Relaxed structures: LiPtGa2

In LiPtGa2, every Pt atom was replaced by Ni, Pd or Ag. Each began in the structure of LiPtGa2, and the atoms and the lattice relaxed within its symmetry.

LiPtGa2 (Fm-3m), relaxed in PBE (GPAW):
{"group": "Fm-3m", "cell": {"a": 6.183}, "sites": [["Ga", "8c", 0.25, 0.25, 0.25], ["Li", "4b", 0, 0, 0.5], ["Pt", "4a", 0, 0, 0]]}

LiNiGa2 (Fm-3m), relaxed in PBE (GPAW):
{"group": "Fm-3m", "cell": {"a": 5.935}, "sites": [["Ga", "8c", 0.25, 0.25, 0.25], ["Li", "4b", 0, 0, 0.5], ["Ni", "4a", 0, 0, 0]]}

LiPdGa2 (Fm-3m), relaxed in PBE (GPAW):
{"group": "Fm-3m", "cell": {"a": 6.187}, "sites": [["Ga", "8c", 0.25, 0.25, 0.25], ["Li", "4b", 0, 0, 0.5], ["Pd", "4a", 0, 0, 0]]}

LiNiGa2 (Fm-3m), held on the lattice of LiPtGa2, spin-polarized, relaxed in PBE (GPAW):
{"group": "Fm-3m", "cell": {"a": 6.183}, "sites": [["Ga", "8c", 0.25, 0.25, 0.25], ["Li", "4b", 0, 0, 0.5], ["Ni", "4a", 0, 0, 0]]}
